Computed properties of Nb2WMo4 (R3m)

The starting structure is that of Mo (Im-3m), with 2/7 of the Mo replaced by Nb and 1/7 of the Mo replaced by W in one ordered arrangement.

How was it computed?
Structure relaxed by r2SCAN in our DFT code. Relaxed separately: PBEsol (our DFT code).

Computing times, on virtual CPUs of a shared AMD EPYC server
Method | k-points | One run
r2SCAN (our DFT code) | 11×11×11 | 2.6 min on 1 CPU
PBEsol (our DFT code) | 11×11×11 | 1.7 min on 1 CPU
MS-PBEl (VASP) | 11×11×11 | not given
MS2 (VASP) | 11×11×11 | not given
HSE06 (our DFT code) | 9×9×9 | 1.7 min on 12 CPUs
HSEsol (our DFT code) | 9×9×9 | 88 s on 12 CPUs
One run is the wall time to compute the 7-atom cell from scratch, at fixed geometry with those k-points, plus any analysis of its bands, orbitals and charges, which differs between methods.

The resistivity is only the part that phonons cause in a perfect, ordered crystal, by the Boltzmann equation with harmonic phonons and no thermal expansion. In tests, half of 74 compounds measured 1.1 to 2 times r2SCAN's value, or 1.2 to 2.1 times PBEsol's, in part from their defects. A quarter measured more, carbides often several times as much, and a few about a third less than was computed. Spin-orbit coupling is left out, and can matter with W: in tests with Ta, W, Re, Ir and Pt, leaving it out put the resistivity 4 to 36% low. The mean over directions is the inverse of the mean conductivity, and is near a polycrystal's value.

Where are the atoms?
The crystal is trigonal (R3m). Its primitive cell in POSCAR format:
Nb2WMo4
1.0
-4.5098 0 0
2.2549 -3.9056 0
2.2549 1.3019 6.4559
Nb Mo W
2 4 1
Direct
0.1451 0.5726 0.7177
0.8535 0.4268 0.2803
0.0001 0.0001 0.0002
0.5711 0.2855 0.8566
0.7123 0.8561 0.5684
0.4294 0.7147 0.1441
0.2884 0.1442 0.4327

What does the calculation predict?
Property | Method and value
Formation energy (eV/atom) | r2SCAN gives −0.090, PBEsol gives −0.090
Volume per atom (Å³) | r2SCAN gives 16.24, PBEsol gives 15.91
Resistivity from phonons at 300 K (mean over directions), in μΩ cm | r2SCAN gives 5.9, PBEsol gives 5.5
Bulk modulus (GPa) | PBEsol gives 259

It has no band gap in r2SCAN, and the states at the Fermi level are mainly Mo d and Nb d. It has none in HSE06 or HSEsol either.

What is known of its stability?
At 0 K, r2SCAN finds no imaginary vibration in a supercell of 448 atoms.